Relaxed structures: Mg3MnO4

In Mg3MnO4, one Mn atom in 4 was replaced by Cr, Fe or Cu. All runs used one cell of 32 atoms, in which the atoms and the lattice relaxed.

Mg3MnO4 (Pm-3m), spin-polarized, relaxed in PBEsol (VASP):
{"group": "Pm-3m", "cell": {"a": 4.262}, "sites": [["Mg", "3c", 0, 0.5, 0.5], ["Mn", "1a", 0, 0, 0], ["O", "1b", 0.5, 0.5, 0.5], ["O", "3d", 0, 0, 0.5]]}

Cr substituting for Mn in Mg3MnO4 (Pm-3m), 1 in 4, spin-polarized, relaxed in PBEsol (VASP):
{"group": "P4/mmm", "cell": {"a": 6.026, "c": 8.501}, "sites": [["Cr", "1a", 0, 0, 0], ["Mg", "2e", 0, 0.5, 0.5], ["Mg", "2f", 0, 0.5, 0], ["Mg", "8r", 0.2499, 0.2499, 0.2495], ["Mn", "1b", 0, 0, 0.5], ["Mn", "1c", 0.5, 0.5, 0], ["Mn", "1d", 0.5, 0.5, 0.5], ["O", "2g", 0, 0, 0.2443], ["O", "2h", 0.5, 0.5, 0.2495], ["O", "4i", 0, 0.5, 0.25], ["O", "4j", 0.2468, 0.2468, 0], ["O", "4k", 0.2494, 0.2494, 0.5]]}

Fe substituting for Mn in Mg3MnO4 (Pm-3m), 1 in 4, spin-polarized, relaxed in PBEsol (VASP):
{"group": "P4/mmm", "cell": {"a": 6.009, "c": 8.519}, "sites": [["Fe", "1a", 0, 0, 0], ["Mg", "2e", 0, 0.5, 0.5], ["Mg", "2f", 0, 0.5, 0], ["Mg", "8r", 0.2489, 0.2489, 0.2493], ["Mn", "1b", 0, 0, 0.5], ["Mn", "1c", 0.5, 0.5, 0], ["Mn", "1d", 0.5, 0.5, 0.5], ["O", "2g", 0, 0, 0.2511], ["O", "2h", 0.5, 0.5, 0.248], ["O", "4i", 0, 0.5, 0.2497], ["O", "4j", 0.2484, 0.2484, 0], ["O", "4k", 0.2502, 0.2502, 0.5]]}

Cu substituting for Mn in Mg3MnO4 (Pm-3m), 1 in 4, spin-polarized, relaxed in PBEsol (VASP):
{"group": "P4/mmm", "cell": {"a": 5.997, "c": 8.495}, "sites": [["Cu", "1a", 0, 0, 0], ["Mg", "2e", 0, 0.5, 0.5], ["Mg", "2f", 0, 0.5, 0], ["Mg", "8r", 0.2489, 0.2489, 0.2482], ["Mn", "1b", 0, 0, 0.5], ["Mn", "1c", 0.5, 0.5, 0], ["Mn", "1d", 0.5, 0.5, 0.5], ["O", "2g", 0, 0, 0.2538], ["O", "2h", 0.5, 0.5, 0.2525], ["O", "4i", 0, 0.5, 0.2496], ["O", "4j", 0.2599, 0.2599, 0], ["O", "4k", 0.2485, 0.2485, 0.5]]}
